Cubic Cs4AuCl3 from first principles

This crystal was derived from K4AuCl3 (Pm-3m) by replacing K by Cs.

Structure relaxed by HSE06 in our DFT code. Relaxed separately: r2SCAN (our DFT code), r2SCAN+SOC (our DFT code) and the machine-learned potential MACE-MPA-0.

Computing times, on virtual CPUs of a shared AMD EPYC server
Method | k-points | One run
HSE06 (our DFT code) | 4×4×4 | 45 s on 2 CPUs
r2SCAN (our DFT code) | 4×4×4 | 25 s on 1 CPU
r2SCAN+SOC (our DFT code) | 4×4×4 | 51 s on 1 CPU
N12-SX (VASP) | 3×3×3 | not given
MACE-MPA-0 | n/a | under 1 s on 1 CPU
One run is the wall time to compute the 8-atom cell from scratch, at fixed geometry with those k-points, plus any analysis of its bands, orbitals and charges, which differs between methods. Semilocal runs correct the energies, forces and stresses of N12-SX (VASP) for a coarse k-mesh, and a single run's time leaves them out.

The crystal is cubic (Pm-3m). Its primitive cell in extended XYZ format, in Å:
8
Lattice="7.1314 0 0 0 7.1314 0 0 0 7.1314" pbc="T T T"
Cl 3.566 0 0
Cl 0 3.566 0
Cl 0 0 3.566
Cs 0 0 0
Cs 0 3.566 3.566
Cs 3.566 0 3.566
Cs 3.566 3.566 0
Au 3.566 3.566 3.566

At 0 K, HSE06 finds no imaginary vibration at the zone centre, though PBEsol in the program VASP finds a vibration that is very soft or unstable.

Property | Method and value
Band gap (eV) | HSE06 gives 3.60, r2SCAN gives 3.35, r2SCAN+SOC gives 2.99
Formation energy (eV/atom) | HSE06 gives −1.625, r2SCAN gives −1.759, r2SCAN+SOC gives −1.743, MACE-MPA-0 gives −1.632
Volume per atom (Å³) | HSE06 gives 45.34, r2SCAN gives 44.09, r2SCAN+SOC gives 44.02, MACE-MPA-0 gives 44.61
Bulk modulus (GPa) | MACE-MPA-0 gives 12
Harmonic-mean electron mass (m_e) | r2SCAN gives 0.690, r2SCAN+SOC gives 0.644
Harmonic-mean hole mass (m_e) | r2SCAN gives 0.58, r2SCAN+SOC gives 0.58
Shear modulus (GPa) | MACE-MPA-0 gives 5
Debye temperature from elasticity (K) | MACE-MPA-0 gives 107

In HSE06 the gap is direct. LDA in our DFT code disagrees on the volume per atom, giving 38.68 Å³.